Relaxed structures: Na4H3F

A uniaxial stress strained Na4H3F along [110]. Positive strain is tensile. The atoms and the rest of the lattice relaxed, so that the only stress is the imposed one.

Na4H3F (Pm-3m), -1% uniaxial strain along [110], relaxed in PBEsol (Quantum ESPRESSO):
{"group": "Cmmm", "cell": {"a": 6.644, "b": 6.723, "c": 4.756}, "sites": [["F", "2b", 0, 0.5, 0], ["H", "2a", 0, 0, 0], ["H", "4f", 0.25, 0.25, 0.5], ["Na", "2c", 0, 0.5, 0.5], ["Na", "2d", 0, 0, 0.5], ["Na", "4e", 0.25, 0.25, 0]]}

Na4H3F (Pm-3m), -0.5% uniaxial strain along [110], relaxed in PBEsol (Quantum ESPRESSO):
{"group": "Cmmm", "cell": {"a": 6.678, "b": 6.717, "c": 4.751}, "sites": [["F", "2b", 0, 0.5, 0], ["H", "2a", 0, 0, 0], ["H", "4f", 0.25, 0.25, 0.5], ["Na", "2c", 0, 0.5, 0.5], ["Na", "2d", 0, 0, 0.5], ["Na", "4e", 0.25, 0.25, 0]]}

Na4H3F (Pm-3m), +0.5% uniaxial strain along [110], relaxed in PBEsol (Quantum ESPRESSO):
{"group": "Cmmm", "cell": {"a": 6.706, "b": 6.745, "c": 4.74}, "sites": [["F", "2b", 0, 0.5, 0], ["H", "2a", 0, 0, 0], ["H", "4f", 0.25, 0.25, 0.5], ["Na", "2c", 0, 0.5, 0.5], ["Na", "2d", 0, 0, 0.5], ["Na", "4e", 0.25, 0.25, 0]]}

Na4H3F (Pm-3m), +1% uniaxial strain along [110], relaxed in PBEsol (Quantum ESPRESSO):
{"group": "Cmmm", "cell": {"a": 6.701, "b": 6.779, "c": 4.735}, "sites": [["F", "2b", 0, 0.5, 0], ["H", "2a", 0, 0, 0], ["H", "4f", 0.25, 0.25, 0.5], ["Na", "2c", 0, 0.5, 0.5], ["Na", "2d", 0, 0, 0.5], ["Na", "4e", 0.25, 0.25, 0]]}

Na4H3F (Pm-3m), +1% uniaxial strain along [110], other dimensions held, relaxed in PBEsol (Quantum ESPRESSO):
{"group": "Cmmm", "cell": {"a": 6.711, "b": 6.779, "c": 4.746}, "sites": [["F", "2b", 0, 0.5, 0], ["H", "2a", 0, 0, 0], ["H", "4f", 0.25, 0.25, 0.5], ["Na", "2c", 0, 0.5, 0.5], ["Na", "2d", 0, 0, 0.5], ["Na", "4e", 0.25, 0.25, 0]]}
